Relaxed structures: MoRu2Ni

In MoRu2Ni, every Mo atom was replaced by Co, Ir or Pt. Each began in the structure of MoRu2Ni, and the atoms and the lattice relaxed within its symmetry.

MoRu2Ni (P-6m2), relaxed in PBE (VASP):
{"group": "P-6m2", "cell": {"a": 2.736, "c": 8.469}, "sites": [["Mo", "1b", 0, 0, 0.5], ["Ni", "1a", 0, 0, 0], ["Ru", "2h", "1/3", "2/3", 0.2419]]}

CoRu2Ni (P-6m2), spin-polarized, relaxed in PBE (VASP):
{"group": "P-6m2", "cell": {"a": 2.643, "c": 8.211}, "sites": [["Co", "1b", 0, 0, 0.5], ["Ni", "1a", 0, 0, 0], ["Ru", "2h", "1/3", "2/3", 0.2538]]}

IrRu2Ni (P-6m2), relaxed in PBE (VASP):
{"group": "P-6m2", "cell": {"a": 2.706, "c": 8.446}, "sites": [["Ir", "1b", 0, 0, 0.5], ["Ni", "1a", 0, 0, 0], ["Ru", "2h", "1/3", "2/3", 0.2428]]}

PtRu2Ni (P-6m2), relaxed in PBE (VASP):
{"group": "P-6m2", "cell": {"a": 2.719, "c": 8.529}, "sites": [["Ni", "1a", 0, 0, 0], ["Pt", "1b", 0, 0, 0.5], ["Ru", "2h", "1/3", "2/3", 0.2361]]}

PtRu2Ni (P-6m2), relaxed in r2SCAN (VASP):
{"group": "P-6m2", "cell": {"a": 2.702, "c": 8.455}, "sites": [["Ni", "1a", 0, 0, 0], ["Pt", "1b", 0, 0, 0.5], ["Ru", "2h", "1/3", "2/3", 0.2351]]}

CoRu2Ni (P-6m2), held on the lattice of MoRu2Ni, spin-polarized, relaxed in PBE (VASP):
{"group": "P-6m2", "cell": {"a": 2.736, "c": 8.469}, "sites": [["Co", "1b", 0, 0, 0.5], ["Ni", "1a", 0, 0, 0], ["Ru", "2h", "1/3", "2/3", 0.2544]]}
